Relaxed structures: RuRh4Ti5

In RuRh4Ti5, every Ru atom was replaced by Co, Cu, Ag or Pt. Each began in the structure of RuRh4Ti5, and the atoms and the lattice relaxed within its symmetry.

RuRh4Ti5 (P4/mmm), relaxed in optB88-vdW (VASP):
{"group": "P4/mmm", "cell": {"a": 3.147, "c": 14.967}, "sites": [["Rh", "2g", 0, 0, 0.2013], ["Rh", "2g", 0, 0, 0.4003], ["Ru", "1a", 0, 0, 0], ["Ti", "1d", 0.5, 0.5, 0.5], ["Ti", "2h", 0.5, 0.5, 0.0994], ["Ti", "2h", 0.5, 0.5, 0.301]]}

RuRh4Ti5 (P4/mmm), relaxed in OFR2 (VASP):
{"group": "P4/mmm", "cell": {"a": 3.121, "c": 14.886}, "sites": [["Rh", "2g", 0, 0, 0.2014], ["Rh", "2g", 0, 0, 0.4003], ["Ru", "1a", 0, 0, 0], ["Ti", "1d", 0.5, 0.5, 0.5], ["Ti", "2h", 0.5, 0.5, 0.0995], ["Ti", "2h", 0.5, 0.5, 0.3009]]}

RuRh4Ti5 (P4/mmm), relaxed in HSE06 (our DFT code):
{"group": "P4/mmm", "cell": {"a": 3.125, "c": 14.881}, "sites": [["Rh", "2g", 0, 0, 0.202], ["Rh", "2g", 0, 0, 0.4007], ["Ru", "1a", 0, 0, 0], ["Ti", "1d", 0.5, 0.5, 0.5], ["Ti", "2h", 0.5, 0.5, 0.0998], ["Ti", "2h", 0.5, 0.5, 0.3012]]}

RuRh4Ti5 (P4/mmm), relaxed in LDA (SIESTA):
{"group": "P4/mmm", "cell": {"a": 3.088, "c": 14.817}, "sites": [["Rh", "2g", 0, 0, 0.201], ["Rh", "2g", 0, 0, 0.4002], ["Ru", "1a", 0, 0, 0], ["Ti", "1d", 0.5, 0.5, 0.5], ["Ti", "2h", 0.5, 0.5, 0.0992], ["Ti", "2h", 0.5, 0.5, 0.3007]]}

CoRh4Ti5 (P4/mmm), unstable to distortion according to a learned potential, relaxed in r2SCAN (our DFT code):
{"group": "P4/mmm", "cell": {"a": 3.13, "c": 14.675}, "sites": [["Co", "1a", 0, 0, 0], ["Rh", "2g", 0, 0, 0.1956], ["Rh", "2g", 0, 0, 0.3984], ["Ti", "1d", 0.5, 0.5, 0.5], ["Ti", "2h", 0.5, 0.5, 0.0925], ["Ti", "2h", 0.5, 0.5, 0.2959]]}

CoRh4Ti5 (P4/mmm), unstable to distortion according to a learned potential, relaxed in PBEsol (our DFT code):
{"group": "P4/mmm", "cell": {"a": 3.111, "c": 14.579}, "sites": [["Co", "1a", 0, 0, 0], ["Rh", "2g", 0, 0, 0.1954], ["Rh", "2g", 0, 0, 0.3983], ["Ti", "1d", 0.5, 0.5, 0.5], ["Ti", "2h", 0.5, 0.5, 0.0924], ["Ti", "2h", 0.5, 0.5, 0.2957]]}

CoRh4Ti5 (P4/mmm), unstable to distortion according to a learned potential, relaxed in r2SCAN+rVV10 (our DFT code):
{"group": "P4/mmm", "cell": {"a": 3.12, "c": 14.636}, "sites": [["Co", "1a", 0, 0, 0], ["Rh", "2g", 0, 0, 0.1955], ["Rh", "2g", 0, 0, 0.3984], ["Ti", "1d", 0.5, 0.5, 0.5], ["Ti", "2h", 0.5, 0.5, 0.0924], ["Ti", "2h", 0.5, 0.5, 0.2959]]}

CoRh4Ti5 (P4/mmm), unstable to distortion according to a learned potential, relaxed in LDA (SIESTA):
{"group": "P4/mmm", "cell": {"a": 3.09, "c": 14.469}, "sites": [["Co", "1a", 0, 0, 0], ["Rh", "2g", 0, 0, 0.195], ["Rh", "2g", 0, 0, 0.3982], ["Ti", "1d", 0.5, 0.5, 0.5], ["Ti", "2h", 0.5, 0.5, 0.0919], ["Ti", "2h", 0.5, 0.5, 0.2953]]}

CuRh4Ti5 (P4/mmm), unstable to distortion according to a learned potential, relaxed in PBEsol (our DFT code):
{"group": "P4/mmm", "cell": {"a": 3.085, "c": 15.094}, "sites": [["Cu", "1a", 0, 0, 0], ["Rh", "2g", 0, 0, 0.1998], ["Rh", "2g", 0, 0, 0.4004], ["Ti", "1d", 0.5, 0.5, 0.5], ["Ti", "2h", 0.5, 0.5, 0.0979], ["Ti", "2h", 0.5, 0.5, 0.2987]]}

CuRh4Ti5 (P4/mmm), unstable to distortion according to a learned potential, relaxed in r2SCAN+rVV10 (our DFT code):
{"group": "P4/mmm", "cell": {"a": 3.091, "c": 15.19}, "sites": [["Cu", "1a", 0, 0, 0], ["Rh", "2g", 0, 0, 0.2002], ["Rh", "2g", 0, 0, 0.4006], ["Ti", "1d", 0.5, 0.5, 0.5], ["Ti", "2h", 0.5, 0.5, 0.0977], ["Ti", "2h", 0.5, 0.5, 0.2989]]}

CuRh4Ti5 (P4/mmm), unstable to distortion according to a learned potential, relaxed in LDA (SIESTA):
{"group": "P4/mmm", "cell": {"a": 3.068, "c": 14.931}, "sites": [["Cu", "1a", 0, 0, 0], ["Rh", "2g", 0, 0, 0.1986], ["Rh", "2g", 0, 0, 0.4], ["Ti", "1d", 0.5, 0.5, 0.5], ["Ti", "2h", 0.5, 0.5, 0.0969], ["Ti", "2h", 0.5, 0.5, 0.2979]]}

AgRh4Ti5 (P4/mmm), relaxed in PBEsol (our DFT code):
{"group": "P4/mmm", "cell": {"a": 2.915, "c": 17.504}, "sites": [["Ag", "1a", 0, 0, 0], ["Rh", "2g", 0, 0, 0.2117], ["Rh", "2g", 0, 0, 0.4002], ["Ti", "1d", 0.5, 0.5, 0.5], ["Ti", "2h", 0.5, 0.5, 0.1145], ["Ti", "2h", 0.5, 0.5, 0.3061]]}

AgRh4Ti5 (P4/mmm), relaxed in r2SCAN+rVV10 (our DFT code):
{"group": "P4/mmm", "cell": {"a": 2.936, "c": 17.466}, "sites": [["Ag", "1a", 0, 0, 0], ["Rh", "2g", 0, 0, 0.2123], ["Rh", "2g", 0, 0, 0.3983], ["Ti", "1d", 0.5, 0.5, 0.5], ["Ti", "2h", 0.5, 0.5, 0.1141], ["Ti", "2h", 0.5, 0.5, 0.3058]]}

AgRh4Ti5 (P4/mmm), relaxed in LDA (SIESTA):
{"group": "P4/mmm", "cell": {"a": 2.903, "c": 17.266}, "sites": [["Ag", "1a", 0, 0, 0], ["Rh", "2g", 0, 0, 0.2104], ["Rh", "2g", 0, 0, 0.4002], ["Ti", "1d", 0.5, 0.5, 0.5], ["Ti", "2h", 0.5, 0.5, 0.1132], ["Ti", "2h", 0.5, 0.5, 0.3054]]}

PtRh4Ti5 (P4/mmm), unstable to distortion according to a learned potential, relaxed in r2SCAN (our DFT code):
{"group": "P4/mmm", "cell": {"a": 3.215, "c": 14.471}, "sites": [["Pt", "1a", 0, 0, 0], ["Rh", "2g", 0, 0, 0.1993], ["Rh", "2g", 0, 0, 0.4], ["Ti", "1d", 0.5, 0.5, 0.5], ["Ti", "2h", 0.5, 0.5, 0.1024], ["Ti", "2h", 0.5, 0.5, 0.3008]]}

PtRh4Ti5 (P4/mmm), unstable to distortion according to a learned potential, relaxed in PBEsol (our DFT code):
{"group": "P4/mmm", "cell": {"a": 3.198, "c": 14.341}, "sites": [["Pt", "1a", 0, 0, 0], ["Rh", "2g", 0, 0, 0.1996], ["Rh", "2g", 0, 0, 0.4], ["Ti", "1d", 0.5, 0.5, 0.5], ["Ti", "2h", 0.5, 0.5, 0.1024], ["Ti", "2h", 0.5, 0.5, 0.3008]]}

PtRh4Ti5 (P4/mmm), unstable to distortion according to a learned potential, relaxed in optB88-vdW (VASP):
{"group": "P4/mmm", "cell": {"a": 3.238, "c": 14.428}, "sites": [["Pt", "1a", 0, 0, 0], ["Rh", "2g", 0, 0, 0.1998], ["Rh", "2g", 0, 0, 0.4], ["Ti", "1d", 0.5, 0.5, 0.5], ["Ti", "2h", 0.5, 0.5, 0.1028], ["Ti", "2h", 0.5, 0.5, 0.3011]]}

PtRh4Ti5 (P4/mmm), unstable to distortion according to a learned potential, relaxed in OFR2 (VASP):
{"group": "P4/mmm", "cell": {"a": 3.204, "c": 14.388}, "sites": [["Pt", "1a", 0, 0, 0], ["Rh", "2g", 0, 0, 0.1994], ["Rh", "2g", 0, 0, 0.4], ["Ti", "1d", 0.5, 0.5, 0.5], ["Ti", "2h", 0.5, 0.5, 0.1023], ["Ti", "2h", 0.5, 0.5, 0.3007]]}

PtRh4Ti5 (P4/mmm), unstable to distortion according to a learned potential, relaxed in r2SCAN+rVV10 (our DFT code):
{"group": "P4/mmm", "cell": {"a": 3.205, "c": 14.43}, "sites": [["Pt", "1a", 0, 0, 0], ["Rh", "2g", 0, 0, 0.1993], ["Rh", "2g", 0, 0, 0.4], ["Ti", "1d", 0.5, 0.5, 0.5], ["Ti", "2h", 0.5, 0.5, 0.1023], ["Ti", "2h", 0.5, 0.5, 0.3007]]}

PtRh4Ti5 (P4/mmm), unstable to distortion according to a learned potential, relaxed in HSE06 (our DFT code):
{"group": "P4/mmm", "cell": {"a": 3.213, "c": 14.364}, "sites": [["Pt", "1a", 0, 0, 0], ["Rh", "2g", 0, 0, 0.199], ["Rh", "2g", 0, 0, 0.4], ["Ti", "1d", 0.5, 0.5, 0.5], ["Ti", "2h", 0.5, 0.5, 0.1031], ["Ti", "2h", 0.5, 0.5, 0.3013]]}

PtRh4Ti5 (P4/mmm), unstable to distortion according to a learned potential, relaxed in LDA (SIESTA):
{"group": "P4/mmm", "cell": {"a": 3.178, "c": 14.24}, "sites": [["Pt", "1a", 0, 0, 0], ["Rh", "2g", 0, 0, 0.1997], ["Rh", "2g", 0, 0, 0.4001], ["Ti", "1d", 0.5, 0.5, 0.5], ["Ti", "2h", 0.5, 0.5, 0.1024], ["Ti", "2h", 0.5, 0.5, 0.3007]]}
